Crystal record: MoWB8 (Pmmn)

MoWB8 was built from CrB4 (Immm) by replacing Cr by W, then making a 2 + 2 superlattice of W and Mo (100) planes.

Structure relaxed by PBEsol in a DFT program. Relaxed separately: the machine-learned potential PET-MAD-S 1.6.

Computing times, on virtual CPUs of a shared Intel Xeon (Granite Rapids) server
Method | k-points | One run
PBEsol | 6×6×5 | 2 min on 1 CPU
r2SCAN | 6×6×5 | 73 s on 1 CPU
PET-MAD-S 1.6 | n/a | under 1 s on 1 CPU
One run is the wall time to compute the 20-atom cell from scratch, at fixed geometry with those k-points, plus any analysis of its bands, orbitals and charges, which differs between methods.

The density of states is a broadened average over interpolated bands, and can be 20% or more from the value at the Fermi level itself. The k-mesh alone can make changes of about 3% in the density of states, so its trend here is hardly resolved.

Orthorhombic, Pmmn (No. 59, origin choice 1), with a = 4.949 Å, b = 5.765 Å, c = 5.901 Å
B 8g (0.310, 0.154, 0.375), 8g (0.190, 0.346, 0.125)
Mo 2a (0, 0, 0.625)
W 2a (0, 0, 0.125)

Formation energy (eV/atom): PBEsol gives −0.187, PET-MAD-S 1.6 gives −0.193
Volume per atom (Å³): PBEsol gives 8.42, PET-MAD-S 1.6 gives 8.43
Bulk modulus (GPa): PET-MAD-S 1.6 gives 293
Density of states within 0.4 eV of E_F (states/eV per atom): PBEsol gives 0.10

It has no band gap in PBEsol, and the states at the Fermi level are mainly B p, Mo d and W d.

At 0 K, PBEsol finds no imaginary vibration at the zone centre, though PET-MAD-S 1.6 finds it unstable, with imaginary vibration at the zone centre (down to 156i cm⁻¹).